Relaxed structures: Nb2CN

Films of Nb2CN with (010) faces were cut to different thicknesses. Each has the bulk's composition, and bare surfaces. Indices refer to the conventional cell of the ordered crystal (C2/m). On the cubic axes of the simpler crystal in which C and N aren't told apart, (010) is of the type {110}. The in-plane lattice was held at the bulk's, and all atoms relaxed.

Nb2CN (C2/m), relaxed in PBE:
{"group": "C2/m", "cell": {"a": 10.452, "b": 3.146, "c": 5.477, "beta": 100.33}, "sites": [["C", "4i", 0.1226, 0, 0.3709], ["N", "4i", 0.1274, 0.5, 0.8772], ["Nb", "2a", 0, 0, 0], ["Nb", "2d", 0, 0.5, 0.5], ["Nb", "4i", 0.2486, 0.5, 0.2669]]}

The (010) surface of Nb2CN (C2/m), 4.7 Å film, relaxed in PBE:
24
Lattice="5.4771 0.0011 0 -1.8756 10.2818 0 0 0 16.1458" pbc="T T F"
C 2.706 3.821 6.466
C 0.895 6.462 6.466
N 4.532 1.238 6.555
N -0.93 9.045 6.555
Nb 2.739 0.001 6.673
Nb 0.927 2.592 6.676
Nb -0.938 5.141 6.709
Nb 2.675 7.69 6.676
Nb 0 0 8.073
C 1.828 1.289 8.073
Nb 3.637 2.57 8.073
N 0.001 3.846 8.073
Nb 1.801 5.141 8.073
N 3.6 6.437 8.073
Nb -0.036 7.713 8.073
C 1.774 8.994 8.073
Nb -0.938 5.141 9.436
Nb 2.739 0.001 9.473
Nb 0.927 2.592 9.469
Nb 2.675 7.69 9.469
N 4.532 1.238 9.591
N -0.93 9.045 9.591
C 2.706 3.821 9.68
C 0.895 6.462 9.68

The (010) surface of Nb2CN (C2/m), 6.3 Å film, relaxed in PBE:
32
Lattice="5.4771 0.0011 0 -1.8756 10.2818 0 0 0 17.7187" pbc="T T F"
C 2.714 3.801 6.426
C 0.888 6.482 6.426
N 4.553 1.234 6.569
N -0.952 9.049 6.569
Nb 0.882 2.566 6.715
Nb -0.938 5.141 6.685
Nb 2.719 7.717 6.715
Nb 2.739 0.001 6.751
Nb 3.592 2.594 7.934
Nb 1.801 5.141 7.851
Nb 0.01 7.689 7.934
Nb 0 0 8.013
N -0.01 3.847 8.028
N 3.611 6.436 8.028
C 1.829 1.274 8.09
C 1.772 9.009 8.09
C 2.71 3.868 9.629
C 0.892 6.415 9.629
N 4.549 1.295 9.69
Nb -0.938 5.141 9.706
N -0.947 8.988 9.69
Nb 0.948 2.548 9.785
Nb 2.654 7.735 9.785
Nb 2.739 0.001 9.868
Nb 0 0 11.034
Nb 3.657 2.576 11.003
Nb 1.801 5.141 10.967
Nb -0.056 7.707 11.003
N -0.014 3.908 11.15
N 3.615 6.375 11.15
C 1.825 1.341 11.293
C 1.776 8.941 11.293

The (010) surface of Nb2CN (C2/m), 7.9 Å film, relaxed in PBE:
40
Lattice="5.4771 0.0011 0 -1.8756 10.2818 0 0 0 19.2916" pbc="T T F"
C 2.717 3.83 6.437
C 0.885 6.453 6.437
N 4.549 1.257 6.546
N -0.948 9.026 6.546
Nb 2.739 0.001 6.684
Nb 0.9 2.599 6.69
Nb -0.938 5.141 6.71
Nb 2.702 7.684 6.69
Nb 0 0 7.907
Nb 3.592 2.598 7.922
Nb 1.801 5.141 7.912
Nb 0.009 7.685 7.922
C 1.825 1.274 8.055
N -0.015 3.845 8.084
N 3.617 6.438 8.084
C 1.776 9.009 8.055
Nb 2.739 0.001 9.646
N 4.561 1.261 9.646
Nb 1.005 2.519 9.646
C 2.716 3.85 9.646
Nb -0.938 5.141 9.646
C 0.885 6.433 9.646
Nb 2.596 7.764 9.646
N -0.959 9.022 9.646
C 1.825 1.274 11.237
N -0.015 3.845 11.208
N 3.617 6.438 11.208
C 1.776 9.009 11.237
Nb 0 0 11.385
Nb 3.592 2.598 11.37
Nb 1.801 5.141 11.379
Nb 0.009 7.685 11.37
Nb 2.739 0.001 12.607
Nb 0.9 2.599 12.601
Nb -0.938 5.141 12.582
Nb 2.702 7.684 12.601
N 4.549 1.257 12.746
N -0.948 9.026 12.746
C 2.717 3.83 12.854
C 0.885 6.453 12.854
